Ba2PdIn7 (P-4m2)

Ba2PdIn7 was modelled from Ba2AgIn7 (P-4m2) by replacing Ag by Pd.

How was it computed?
We optimised the atoms and lattice with plane-wave r2SCAN in VASP, keeping the symmetry. For comparison we relaxed it with PBEsol (VASP) and the machine-learned potential PET-OMAD-S.

Computing times, on virtual CPUs of a shared Intel Xeon server
Method | k-points | One run
r2SCAN (VASP) | 7×7×3 | not given
r2SCAN (GPAW) | 7×7×3 | 11 min on 8 CPUs
PBEsol (VASP) | 7×7×3 | not given
MS0 (VASP) | 7×7×3 | not given
PET-OMAD-S | n/a | under 1 s on 1 CPU
One run is the wall time to compute the 10-atom cell from scratch, at fixed geometry with those k-points, plus any analysis of its bands, orbitals and charges, which differs between methods.

A machine-learned potential finds that this structure, once disturbed, distorts and gains at least 19 meV per atom. In a related crystal, the density of states at E_F still moved on a denser k-mesh. The density of states is a broadened average over interpolated bands, and can be 20% or more from the value at the Fermi level itself.

Where are the atoms?
The crystal is tetragonal (P-4m2). Its primitive cell in POSCAR format:
Ba2PdIn7
1.0
4.9133 0 0
0 4.9133 0
0 0 11.8935
Pd In Ba
1 7 2
Direct
0 0 0
0.5 0.5 0
0.5 0.5 0.5
0 0 0.5
0 0.5 0.6406
0.5 0 0.3594
0 0.5 0.8826
0.5 0 0.1174
0 0.5 0.2414
0.5 0 0.7586

What is known of its stability?
At 0 K, PET-OMAD-S finds it unstable, with imaginary vibration at the zone centre (down to 31i cm⁻¹).

What does the calculation predict?
Property | Method and value
Formation energy (eV/atom) | r2SCAN gives −0.532, PBEsol gives −0.431, PET-OMAD-S gives −0.416
Volume per atom (Å³) | r2SCAN gives 28.71, PBEsol gives 27.68, PET-OMAD-S gives 27.75
Density of states at E_F (states/eV per atom) | r2SCAN gives 0.37, PBEsol gives 0.38

It has no band gap in r2SCAN.